Computed properties of Zr3V3C4 (P3m1)

This crystal was modelled from Hf3Ti3C4 (P3m1; itself made from Ti3C2 by substitution) by replacing Hf by Zr, then replacing Ti by V.

Structure relaxed by PBEsol in the program VASP. Relaxed separately: the machine-learned potential PET-OMat-S.

Computing times, on virtual CPUs of a shared server
Method | k-points | One run
PBEsol (VASP) | 11×11×2 | 4.4 min on 4 CPUs
PET-OMat-S | n/a | under 1 s on 1 CPU
One run is the wall time to compute the 10-atom cell from scratch, at fixed geometry with those k-points, plus any analysis of its bands, orbitals and charges, which differs between methods.

A machine-learned potential finds that this structure, once disturbed, distorts and gains at least 103 meV per atom. The density of states is a broadened average over interpolated bands, and can be 20% or more from the value at the Fermi level itself. In a related crystal, the density of states at E_F still moved on a denser k-mesh. The formation energy's elemental references include diamond-cubic C. The spins were started parallel, and another order may lie lower.

The crystal is trigonal (P3m1). Its primitive cell in POSCAR format:
Zr3V3C4
1.0
3.1403 0 0
-1.5701 2.7195 0
0 0 15.1011
C V Zr
4 3 3
Direct
0.6667 0.3333 0.9083
0.3333 0.6667 0.4287
0.6667 0.3333 0.5827
0.3333 0.6667 0.1012
0.6667 0.3333 0.1614
0.3333 0.6667 0.6406
0 0 0.5027
0.3333 0.6667 0.8265
0.6667 0.3333 0.3455
0 0 0.0023

At 0 K, PET-OMat-S finds it unstable, with imaginary vibration at the zone centre (down to 52i cm⁻¹).

Method | Formation energy (eV/atom) | Spin moment per atom (μB) | Volume per atom (Å³) | Density of states at E_F (states/eV per atom)
PBEsol | −0.459 | 0.20 | 12.90 | 0.48
PET-OMat-S | −0.452 | n/a | 13.34 | n/a

It has no band gap in PBEsol, and the states at the Fermi level are mainly V d and Zr d.